Relaxed structures: Ni3Si

In Ni3Si, one Ni atom in 24 was replaced by Mg or Bi. All runs used one cell of 32 atoms, in which the atoms and the lattice relaxed.

Mg substituting for Ni in Ni3Si (Pm-3m), 1 in 24, relaxed in r2SCAN:
{"group": "P4/mmm", "cell": {"a": 7.006, "c": 6.896}, "sites": [["Mg", "1a", 0, 0, 0], ["Ni", "1b", 0, 0, 0.5], ["Ni", "1c", 0.5, 0.5, 0], ["Ni", "1d", 0.5, 0.5, 0.5], ["Ni", "2e", 0, 0.5, 0.5], ["Ni", "2f", 0, 0.5, 0], ["Ni", "8s", 0, 0.2532, 0.2496], ["Ni", "8t", 0.2501, 0.5, 0.2529], ["Si", "4j", 0.2628, 0.2628, 0], ["Si", "4k", 0.2478, 0.2478, 0.5]]}

Mg substituting for Ni in Ni3Si (Pm-3m), 1 in 24, relaxed in PBEsol:
{"group": "P4/mmm", "cell": {"a": 6.998, "c": 6.891}, "sites": [["Mg", "1a", 0, 0, 0], ["Ni", "1b", 0, 0, 0.5], ["Ni", "1c", 0.5, 0.5, 0], ["Ni", "1d", 0.5, 0.5, 0.5], ["Ni", "2e", 0, 0.5, 0.5], ["Ni", "2f", 0, 0.5, 0], ["Ni", "8s", 0, 0.2532, 0.2499], ["Ni", "8t", 0.2501, 0.5, 0.2528], ["Si", "4j", 0.2628, 0.2628, 0], ["Si", "4k", 0.2479, 0.2479, 0.5]]}

Mg substituting for Ni in Ni3Si (Pm-3m), 1 in 24, relaxed in HSE06:
{"group": "P4/mmm", "cell": {"a": 7.011, "c": 6.871}, "sites": [["Mg", "1a", 0, 0, 0], ["Ni", "1b", 0, 0, 0.5], ["Ni", "1c", 0.5, 0.5, 0], ["Ni", "1d", 0.5, 0.5, 0.5], ["Ni", "2e", 0, 0.5, 0.5], ["Ni", "2f", 0, 0.5, 0], ["Ni", "8s", 0, 0.2528, 0.2482], ["Ni", "8t", 0.2501, 0.5, 0.2532], ["Si", "4j", 0.2648, 0.2648, 0], ["Si", "4k", 0.2465, 0.2465, 0.5]]}

Bi substituting for Ni in Ni3Si (Pm-3m), 1 in 24, relaxed in r2SCAN:
{"group": "P4/mmm", "cell": {"a": 7.093, "c": 6.946}, "sites": [["Bi", "1a", 0, 0, 0], ["Ni", "1b", 0, 0, 0.5], ["Ni", "1c", 0.5, 0.5, 0], ["Ni", "1d", 0.5, 0.5, 0.5], ["Ni", "2e", 0, 0.5, 0.5], ["Ni", "2f", 0, 0.5, 0], ["Ni", "8s", 0, 0.2574, 0.257], ["Ni", "8t", 0.2506, 0.5, 0.255], ["Si", "4j", 0.2755, 0.2755, 0], ["Si", "4k", 0.2494, 0.2494, 0.5]]}

Bi substituting for Ni in Ni3Si (Pm-3m), 1 in 24, relaxed in PBEsol:
{"group": "P4/mmm", "cell": {"a": 7.084, "c": 6.937}, "sites": [["Bi", "1a", 0, 0, 0], ["Ni", "1b", 0, 0, 0.5], ["Ni", "1c", 0.5, 0.5, 0], ["Ni", "1d", 0.5, 0.5, 0.5], ["Ni", "2e", 0, 0.5, 0.5], ["Ni", "2f", 0, 0.5, 0], ["Ni", "8s", 0, 0.2574, 0.2569], ["Ni", "8t", 0.2505, 0.5, 0.255], ["Si", "4j", 0.2752, 0.2752, 0], ["Si", "4k", 0.2494, 0.2494, 0.5]]}

Bi substituting for Ni in Ni3Si (Pm-3m), 1 in 24, relaxed in HSE06:
{"group": "P4/mmm", "cell": {"a": 7.099, "c": 6.911}, "sites": [["Bi", "1a", 0, 0, 0], ["Ni", "1b", 0, 0, 0.5], ["Ni", "1c", 0.5, 0.5, 0], ["Ni", "1d", 0.5, 0.5, 0.5], ["Ni", "2e", 0, 0.5, 0.5], ["Ni", "2f", 0, 0.5, 0], ["Ni", "8s", 0, 0.2561, 0.2557], ["Ni", "8t", 0.2504, 0.5, 0.2552], ["Si", "4j", 0.2771, 0.2771, 0], ["Si", "4k", 0.2491, 0.2491, 0.5]]}
